Relaxed structures: CuAlO2

The amount of Fe in CuAlO2 was varied, by putting it in place of one Cu atom in cells of 28 and 16 atoms. In each cell the atoms and the lattice relaxed.

Fe substituting for Cu in CuAlO2 (R-3m), 14.3% Fe, spin-polarized, relaxed in r2SCAN (doubtful: the run may have ended in a false, metastable or unconverged electronic or spin state):
{"group": "R-3", "cell": {"a": 7.524, "c": 17.015}, "sites": [["Al", "3b", 0, 0, 0.5], ["Al", "18f", 0.0477, 0.2392, 0.1675], ["Cu", "18f", 0.0524, 0.2435, 0.6667], ["Fe", "3a", 0, 0, 0], ["O", "6c", 0, 0, 0.11], ["O", "18f", 0.0475, 0.2378, 0.7768], ["O", "18f", 0.0484, 0.2381, 0.5567]]}

Fe substituting for Cu in CuAlO2 (R-3m), 14.3% Fe, spin-polarized, relaxed in PBEsol (doubtful: the run may have ended in a false, metastable or unconverged electronic or spin state):
{"group": "R-3", "cell": {"a": 7.536, "c": 16.964}, "sites": [["Al", "3b", 0, 0, 0.5], ["Al", "18f", 0.0476, 0.8082, 0.1675], ["Cu", "18f", 0.0535, 0.8086, 0.6668], ["Fe", "3a", 0, 0, 0], ["O", "6c", 0, 0, 0.1092], ["O", "18f", 0.0473, 0.8099, 0.7766], ["O", "18f", 0.0486, 0.8104, 0.557]]}

Fe substituting for Cu in CuAlO2 (R-3m), 14.3% Fe, spin-polarized, relaxed in r2SCAN+rVV10 (doubtful: the run may have ended in a false, metastable or unconverged electronic or spin state):
{"group": "R-3", "cell": {"a": 7.503, "c": 16.995}, "sites": [["Al", "3b", 0, 0, 0.5], ["Al", "18f", 0.0477, 0.8084, 0.1675], ["Cu", "18f", 0.0521, 0.8092, 0.6667], ["Fe", "3a", 0, 0, 0], ["O", "6c", 0, 0, 0.1098], ["O", "18f", 0.0474, 0.8097, 0.7767], ["O", "18f", 0.0484, 0.8103, 0.5568]]}

Fe substituting for Cu in CuAlO2 (R-3m), 25% Fe, spin-polarized, relaxed in r2SCAN (doubtful: the run may have ended in a false, metastable or unconverged electronic or spin state):
{"group": "R-3m", "cell": {"a": 5.68, "c": 17.062}, "sites": [["Al", "3b", 0, 0, 0.5], ["Al", "9d", 0, 0.5, 0.5], ["Cu", "9e", 0, 0.5, 0], ["Fe", "3a", 0, 0, 0], ["O", "6c", 0, 0, 0.1097], ["O", "18h", 0.0007, 0.5003, 0.8897]]}

Fe substituting for Cu in CuAlO2 (R-3m), 25% Fe, spin-polarized, relaxed in PBEsol (doubtful: the run may have ended in a false, metastable or unconverged electronic or spin state):
{"group": "R-3m", "cell": {"a": 5.687, "c": 17.007}, "sites": [["Al", "3b", 0, 0, 0.5], ["Al", "9d", 0, 0.5, 0.5], ["Cu", "9e", 0, 0.5, 0], ["Fe", "3a", 0, 0, 0], ["O", "6c", 0, 0, 0.1088], ["O", "18h", 0.001, 0.5005, 0.8899]]}

Fe substituting for Cu in CuAlO2 (R-3m), 25% Fe, spin-polarized, relaxed in r2SCAN+rVV10 (doubtful: the run may have ended in a false, metastable or unconverged electronic or spin state):
{"group": "R-3m", "cell": {"a": 5.664, "c": 17.039}, "sites": [["Al", "3b", 0, 0, 0.5], ["Al", "9d", 0, 0.5, 0.5], ["Cu", "9e", 0, 0.5, 0], ["Fe", "3a", 0, 0, 0], ["O", "6c", 0, 0, 0.1096], ["O", "18h", 0.0007, 0.5003, 0.8898]]}

Fe substituting for Cu in CuAlO2 (R-3m), 25% Fe, spin-polarized, relaxed in HSE06 (doubtful: the run may have ended in a false, metastable or unconverged electronic or spin state):
{"group": "R-3m", "cell": {"a": 5.698, "c": 17.037}, "sites": [["Al", "3b", 0, 0, 0.5], ["Al", "9d", 0, 0.5, 0.5], ["Cu", "9e", 0, 0.5, 0], ["Fe", "3a", 0, 0, 0], ["O", "6c", 0, 0, 0.1116], ["O", "18h", 0.0009, 0.5005, 0.1097]]}
